AgNi6In5 (P3m1)

AgNi6In5 was built from AgCu6In5 (P3m1; itself made from Cu by substitution) by replacing Cu by Ni.

Method
The geometry is from PBEsol (VASP, 500 eV cutoff) under symmetry constraints.

Computing times, on virtual CPUs of a shared Intel Xeon server
Method | k-points | One run
PBEsol (VASP) | 13×13×2 | 5.2 min on 16 CPUs
One run is the wall time to compute the 12-atom cell from scratch, at fixed geometry with those k-points, plus any analysis of its bands, orbitals and charges, which differs between methods.

A machine-learned potential finds that this structure, once disturbed, distorts and gains at least 224 meV per atom. The density of states is a broadened average over interpolated bands, and can be 20% or more from the value at the Fermi level itself. Bulk AgNi6In5 was computed with parallel spins. At its relaxed geometry under PBEsol, one antiparallel start ends about 35 meV per magnetic atom higher, and no other order was tried.

Structure
The crystal is trigonal (P3m1). Its primitive cell in extended XYZ format, in Å:
12
Lattice="2.9875 0 0 -1.4938 2.5873 0 0 0 25.2696" pbc="T T T"
Ni 0 1.725 0.312
Ni 0 1.725 10.296
Ni 1.494 0.862 11.986
Ni 1.494 0.862 15.931
Ni 0 1.725 17.617
Ni 1.494 0.862 23.977
Ag 0 1.725 21.959
In 1.494 0.862 2.345
In 0 1.725 5.345
In 1.494 0.862 8.317
In 0 1.725 13.958
In 1.494 0.862 19.576

Stability
In PBEsol it is unstable against its elements.

Properties
Property | PBEsol
Formation energy (eV/atom) | 0.267
Spin moment per atom (μB) | 0.06
Volume per atom (Å³) | 16.28
Density of states within 0.4 eV of E_F (states/eV per atom) | 1.17

It has no band gap in PBEsol, and the states at the Fermi level are mainly Ni d. The machine-learned potential MACE-MPA-0 has no result, as it relaxes the crystal to another structure.